Relaxed structures: Mo2SSe2Te

The amount of Br in a sheet of Mo2SSe2Te was varied, by putting it in place of one S atom in cells of 36 and 24 atoms. In each cell the atoms and the in-plane lattice relaxed.

A sheet of Mo2SSe2Te, relaxed in r2SCAN:
6
Lattice="3.3416 0 0 0 5.7692 0 0 0 16.6315" pbc="T T F"
Se 0 1.919 6.525
S 1.671 4.809 6.735
Mo 1.671 0.962 8.191
Mo 0 3.845 8.193
Se 0 1.925 9.825
Te 1.671 4.808 10.103

A sheet of Mo2SSe2Te, relaxed in PBEsol:
6
Lattice="3.2892 0 0 0 5.6773 0 0 0 16.6315" pbc="T T F"
Se 0 1.889 6.519
S 1.645 4.733 6.724
Mo 1.645 0.947 8.193
Mo 0 3.784 8.189
Se 0 1.895 9.84
Te 1.645 4.73 10.109

A sheet of Mo2SSe2Te, relaxed in r2SCAN+D3(BJ)-ATM:
6
Lattice="3.3272 0 0 0 5.7452 0 0 0 16.6315" pbc="T T F"
Se 0 1.912 6.524
S 1.664 4.789 6.732
Mo 1.664 0.958 8.192
Mo 0 3.829 8.193
Se 0 1.917 9.828
Te 1.664 4.788 10.105

Br substituting for S in a sheet of Mo2SSe2Te, 16.7% Br, relaxed in r2SCAN:
36
Lattice="0 -11.6232 0 10.0817 5.8116 0 0 0 16.6315" pbc="T T F"
Br 1.68 -6.775 6.49
Se 10.061 -3.929 6.537
Se 3.388 -3.829 6.532
Se 3.381 1.882 6.537
Se 10.054 1.982 6.532
Se 6.717 -3.881 6.554
Se 6.725 1.931 6.554
S 5.083 -6.777 6.752
S 8.399 -6.78 6.773
S 1.68 -0.96 6.771
S 5.044 -0.969 6.773
S 8.359 -0.965 6.752
Mo 1.68 -10.648 8.206
Mo 3.437 -7.803 8.168
Mo 5.033 -4.841 8.202
Mo 8.396 -4.843 8.209
Mo 1.68 -4.743 8.164
Mo 10.005 -1.991 8.168
Mo 0.001 -1.933 8.212
Mo 3.359 -1.933 8.212
Mo 6.719 -1.944 8.211
Mo 5.046 0.968 8.209
Mo 8.409 0.971 8.202
Mo 6.723 3.868 8.211
Se 0.009 -3.867 9.828
Se 3.352 -3.867 9.828
Se 6.711 -3.879 9.833
Se 10.074 -3.871 9.829
Se 3.368 1.94 9.829
Se 6.731 1.932 9.833
Te 1.68 -6.775 9.973
Te 5.035 -6.788 10.101
Te 8.4 -6.779 10.12
Te 1.68 -0.956 10.114
Te 5.042 -0.967 10.12
Te 8.407 -0.977 10.101

Br substituting for S in a sheet of Mo2SSe2Te, 16.7% Br, relaxed in PBEsol:
36
Lattice="0 -11.3928 0 9.891 5.6964 0 0 0 16.6315" pbc="T T F"
Br 1.649 -6.645 6.497
Se 3.322 -3.758 6.516
Se 6.587 -3.803 6.541
Se 9.874 -3.848 6.52
Se 3.314 1.848 6.52
Se 6.601 1.893 6.541
Se 9.866 1.938 6.516
S 4.984 -6.641 6.728
S 1.649 -0.941 6.749
S 8.204 -0.945 6.728
S 4.947 -0.949 6.753
S 8.241 4.747 6.753
Mo 1.649 -10.438 8.205
Mo 3.366 -7.641 8.166
Mo 1.649 -4.658 8.168
Mo 4.932 -4.749 8.202
Mo 8.242 -4.74 8.205
Mo 0.007 -1.899 8.204
Mo 3.29 -1.899 8.204
Mo 6.598 -1.902 8.203
Mo 9.822 -1.944 8.166
Mo 8.256 0.947 8.202
Mo 4.947 0.956 8.205
Mo 6.59 3.794 8.203
Se 3.3 -9.488 9.85
Se 0.01 -3.791 9.852
Se 3.287 -3.791 9.852
Se 6.584 -3.8 9.851
Se 9.888 -3.792 9.85
Se 6.604 1.896 9.851
Te 1.649 -6.643 10.015
Te 4.937 -6.654 10.115
Te 8.251 -0.958 10.115
Te 1.649 -0.943 10.129
Te 4.946 -0.95 10.132
Te 8.243 4.747 10.132

Br substituting for S in a sheet of Mo2SSe2Te, 16.7% Br, relaxed in r2SCAN+D3(BJ)-ATM:
36
Lattice="0 -11.5683 0 10.0332 5.7841 0 0 0 16.6315" pbc="T T F"
Br 1.672 -6.743 6.486
Se 10.014 -3.911 6.533
Se 3.372 -3.812 6.528
Se 3.364 1.873 6.533
Se 10.006 1.973 6.528
Se 6.685 -3.862 6.551
Se 6.693 1.922 6.551
S 5.057 -6.745 6.748
S 8.32 -0.96 6.748
S 8.358 -6.748 6.769
S 1.672 -0.956 6.767
S 5.019 -0.964 6.769
Mo 1.672 -10.598 8.207
Mo 3.419 -7.767 8.169
Mo 5.008 -4.818 8.202
Mo 8.357 -4.819 8.209
Mo 1.672 -4.719 8.164
Mo 9.959 -1.982 8.169
Mo 0.002 -1.925 8.212
Mo 3.342 -1.925 8.212
Mo 6.688 -1.935 8.211
Mo 5.02 0.966 8.209
Mo 8.37 0.966 8.202
Mo 6.69 3.849 8.211
Se 6.679 -3.861 9.837
Se 10.026 -3.853 9.835
Se 0.009 -3.849 9.833
Se 3.336 -3.849 9.833
Se 3.351 1.931 9.835
Se 6.699 1.923 9.837
Te 1.672 -6.742 9.98
Te 5.01 -6.756 10.104
Te 8.36 -6.747 10.123
Te 1.672 -0.952 10.118
Te 5.018 -0.963 10.123
Te 8.368 -0.972 10.104

Br substituting for S in a sheet of Mo2SSe2Te, 25% Br, spin-polarized, relaxed in r2SCAN:
24
Lattice="6.7307 5.8131 0 -6.7307 5.8131 0 0 0 16.6315" pbc="T T F"
Se -0.008 1.883 6.536
Br 1.683 4.815 6.451
Se -3.357 7.696 6.536
Se -0.022 7.788 6.548
Se 3.387 7.788 6.548
S -1.712 4.844 6.763
S 5.077 4.844 6.763
S -5.048 4.852 6.784
Mo -0.067 3.812 8.181
Mo 3.432 3.812 8.181
Mo -3.363 3.884 8.22
Mo -5.048 6.797 8.218
Mo -1.693 6.776 8.207
Mo 5.058 6.776 8.207
Mo 1.683 6.904 8.204
Mo -0.003 9.697 8.22
Se -0.008 1.94 9.844
Se -3.357 7.753 9.844
Se -0.008 7.762 9.847
Se 3.374 7.762 9.847
Te 1.683 4.861 9.993
Te -1.673 4.84 10.112
Te 5.038 4.84 10.112
Te -5.048 4.852 10.129

Br substituting for S in a sheet of Mo2SSe2Te, 25% Br, spin-polarized, relaxed in PBEsol:
24
Lattice="6.5882 5.6895 0 -6.5882 5.6895 0 0 0 16.6315" pbc="T T F"
Se -0.018 1.848 6.53
Br 1.647 4.723 6.513
Se -3.276 7.537 6.53
Se -0.012 7.622 6.522
Se 3.306 7.622 6.522
S -1.677 4.752 6.718
S 4.971 4.752 6.718
S -4.941 4.734 6.76
Mo -3.276 3.805 8.208
Mo -0.082 3.76 8.177
Mo 3.376 3.76 8.177
Mo -4.941 6.636 8.21
Mo -1.628 6.63 8.202
Mo 4.922 6.63 8.202
Mo 1.647 6.712 8.185
Mo -0.018 9.495 8.208
Se -0.013 1.894 9.849
Se -3.281 7.583 9.849
Se 0.012 7.591 9.864
Se 3.282 7.591 9.864
Te 1.647 4.736 10.04
Te -4.941 4.738 10.14
Te -1.633 4.751 10.155
Te 4.927 4.751 10.155

Br substituting for S in a sheet of Mo2SSe2Te, 25% Br, spin-polarized, relaxed in r2SCAN+D3(BJ)-ATM:
24
Lattice="6.6989 5.7858 0 -6.6989 5.7858 0 0 0 16.6315" pbc="T T F"
Br 1.675 4.79 6.444
Se -0.009 1.875 6.533
Se -3.34 7.66 6.533
Se -0.02 7.75 6.545
Se 3.369 7.75 6.545
S -5.024 4.829 6.779
S -1.703 4.822 6.759
S 5.053 4.822 6.759
Mo -0.064 3.797 8.18
Mo 3.413 3.797 8.18
Mo -3.347 3.865 8.22
Mo -1.682 6.745 8.207
Mo 5.031 6.745 8.207
Mo -5.024 6.765 8.218
Mo 1.675 6.868 8.205
Mo -0.003 9.651 8.22
Se -0.008 1.932 9.847
Se -3.342 7.718 9.847
Se -0.006 7.726 9.852
Se 3.356 7.726 9.852
Te 1.675 4.837 10.001
Te -5.024 4.829 10.132
Te -1.664 4.818 10.115
Te 5.014 4.818 10.115
